Monoclinic Pd2GeSi from first principles

This crystal was derived from Ni2GeSi (Cm; itself made from NiSi by substitution) by replacing Ni by Pd.

The DFT code relaxed the cell in LDA, with the DFT code's soft PAW datasets, plane waves to 420 eV, Gaussian smearing of 0.1 eV. A copy was also relaxed with the machine-learned potential PET-OMat-S.

Computing times, on virtual CPUs of a shared Intel Xeon (Granite Rapids) server
Method | k-points | One run
LDA | 5×5×6 | 3.4 min on 2 CPUs
r2SCAN | 5×5×6 | 5.3 min on 1 CPU
PET-OMat-S | n/a | under 1 s on 1 CPU
One run is the wall time to compute the 16-atom cell from scratch, at fixed geometry with those k-points, plus any analysis of its bands, orbitals and charges, which differs between methods.

The density of states is a broadened average over interpolated bands, and can be 20% or more from the value at the Fermi level itself.

The crystal is monoclinic, Cm (No. 8), with a = 12.138 Å, b = 6.983 Å, c = 5.604 Å, β = 90.1°. Its sites are Si 2a (0.6629, 0, 0.818), 4b (0.0861, 0.251, 0.182), 2a (0.3349, 0, 0.317); Pd 4b (0.2178, 0.247, 0.502), 2a (0.5340, 0, 0.492), 4b (0.2778, 0.253, 0.008), 2a (0.4712, 0, 0.005), 2a (0.0324, 0, 0.484), 2a (0.9727, 0, 0.998); Ge 2a (0.8350, 0, 0.320), 4b (0.4149, 0.249, 0.682), 2a (0.1640, 0, 0.819).

Property | LDA | PET-OMat-S
Formation energy (eV/atom) | −0.570 | −0.478
Volume per atom (Å³) | 14.84 | 15.86
Bulk modulus (GPa) | n/a | 132
Density of states within 0.4 eV of E_F (states/eV per atom) | 0.26 | n/a

It has no band gap in LDA.

At 0 K, PET-OMat-S finds no imaginary vibration in a supercell of 32 atoms.